Relaxed structures: MgCdSn2O6

Biaxial strain was applied to MgCdSn2O6 in the (0001) plane. Positive strain is tensile. The atoms and the rest of the lattice relaxed, so that the only stress is the imposed one.

MgCdSn2O6 (R3), -2% biaxial strain in the (0001) plane, relaxed in PBE (VASP):
{"group": "R3", "cell": {"a": 5.346, "c": 14.896}, "sites": [["Cd", "3a", 0, 0, 0.3672], ["Mg", "3a", 0, 0, 0.6445], ["O", "9b", 0.0047, 0.3147, 0.2436], ["O", "9b", 0.0259, 0.6245, 0.4177], ["Sn", "3a", 0, 0, 0.154], ["Sn", "3a", 0, 0, 0.8503]]}

MgCdSn2O6 (R3), -1% biaxial strain in the (0001) plane, relaxed in PBE (VASP):
{"group": "R3", "cell": {"a": 5.401, "c": 14.767}, "sites": [["Cd", "3a", 0, 0, 0.3688], ["Mg", "3a", 0, 0, 0.6436], ["O", "9b", 0.0036, 0.3136, 0.2435], ["O", "9b", 0.0262, 0.6247, 0.4176], ["Sn", "3a", 0, 0, 0.1536], ["Sn", "3a", 0, 0, 0.8506]]}

MgCdSn2O6 (R3), +2% biaxial strain in the (0001) plane, other dimensions held, relaxed in PBE (VASP):
{"group": "R3", "cell": {"a": 5.564, "c": 14.646}, "sites": [["Cd", "3a", 0, 0, 0.6283], ["Mg", "3a", 0, 0, 0.3589], ["O", "9b", 0.0002, 0.3108, 0.757], ["O", "9b", 0.0668, 0.7073, 0.9151], ["Sn", "3a", 0, 0, 0.1495], ["Sn", "3a", 0, 0, 0.8468]]}
